Hexagonal Sc3RhPd2Ga3 from first principles

The starting structure is a calculated one from the Open Quantum Materials Database.

Structure relaxed by r2SCAN in the program VASP. Also run on that structure: BEEF-vdW (VASP). Relaxed separately: PBEsol (GPAW) and the machine-learned potential SevenNet-0.

Computing times, on virtual CPUs of a shared Intel Xeon server
Method | k-points | One run
r2SCAN (VASP) | 5×5×9 | not given
r2SCAN (GPAW) | 5×5×9 | 11 min on 8 CPUs
PBEsol (GPAW) | 5×5×9 | 92 s on 4 CPUs
BEEF-vdW (VASP) | 5×5×9 | not given
SevenNet-0 | n/a | under 1 s on 1 CPU
One run is the wall time to compute the 9-atom cell from scratch, at fixed geometry with those k-points, plus any analysis of its bands, orbitals and charges, which differs between methods.

BEEF-vdW is a GGA with nonlocal correlation for dispersion forces, fitted with surface chemistry in mind. The density of states is a broadened average over interpolated bands, and can be 20% or more from the value at the Fermi level itself.

Hexagonal, P-62m (No. 189), with a = 7.333 Å, c = 3.277 Å
Sc 3f (0, 0.6137, 0)
Ga 3g (0, 0.2767, 1/2)
Rh 1a (0, 0, 0)
Pd 2d (1/3, 2/3, 1/2)

At 0 K, SevenNet-0 finds no imaginary vibration in a supercell of 36 atoms.

Formation energy (eV/atom): r2SCAN gives −0.913, PBEsol gives −0.895, SevenNet-0 gives −0.914
Volume per atom (Å³): r2SCAN gives 16.96, PBEsol gives 16.57, SevenNet-0 gives 17.24
Bulk modulus (GPa): SevenNet-0 gives 114
Density of states at E_F (states/eV per atom): r2SCAN gives 0.60, PBEsol gives 0.66, BEEF-vdW gives 0.68

It has no band gap in r2SCAN.